Relaxed structures: HfZrSi2O8

One point defect at a time was put into HfZrSi2O8: O vacancy (site 1 of 2); Si vacancy (site 2 of 2). The perfect cell has 24 atoms. Its lattice was held, and the atoms relaxed.

A neutral O vacancy (site 1 of 2) in HfZrSi2O8 (I-4), 24-atom cell, relaxed in PBEsol (Quantum ESPRESSO):
23
Lattice="-2.3638 -2.3638 -5.2174 2.3638 2.3638 -5.2174 4.7276 -4.7276 0" pbc="T T T"
O 3.449 -3.082 -8.634
Si 0.134 -2.263 -7.956
Si 4.715 -2.37 -7.825
O 0.765 -3.576 -7.036
O 5.474 -3.586 -6.991
O -0.752 -1.135 -6.995
O 3.988 -1.128 -7.005
O 3.12 -3.592 -6.01
O 1.604 -1.143 -6.049
Si 2.35 -2.362 -5.208
Hf -0.011 -0.035 -5.213
Si 2.355 2.333 -5.212
O 1.098 -3.119 -4.404
O 5.842 -3.124 -4.397
O -1.156 -1.671 -4.357
O 3.582 -1.575 -4.408
O 3.572 -3.988 -3.443
O 1.134 -0.739 -3.417
Zr 4.724 -2.375 -2.596
Zr 0.022 -2.332 -2.591
O 3.982 -3.512 -0.805
O 0.75 -1.28 -0.763
Hf 2.39 -2.376 -0.034

A neutral Si vacancy (site 2 of 2) in HfZrSi2O8 (I-4), 24-atom cell, spin-polarized, relaxed in PBEsol (Quantum ESPRESSO):
23
Lattice="-2.3638 -2.3638 -5.2174 2.3638 2.3638 -5.2174 4.7276 -4.7276 0" pbc="T T T"
O 1.344 -1.502 -8.776
O 3.5 -3.067 -8.671
Si 4.728 -2.364 -7.814
Zr 2.364 0 -7.798
O 5.427 -3.601 -6.975
O 4.028 -1.126 -6.975
O 0.89 -3.691 -6.889
O -0.89 -1.037 -6.889
O 3.034 -3.499 -6.055
O 1.57 -1.083 -6.052
Hf 4.669 -4.759 -5.216
Hf 0.058 -4.696 -5.216
Si 2.367 -2.239 -5.214
Si 2.361 2.239 -5.214
O 5.825 -3.162 -4.417
O 3.63 -1.566 -4.417
O 1.211 -3.024 -4.346
O -1.211 -1.704 -4.346
O 1.02 -0.862 -3.559
O 3.592 -4.025 -3.454
Zr 4.728 -2.364 -2.644
O 4.057 -3.593 -0.837
O 0.794 -1.281 -0.835
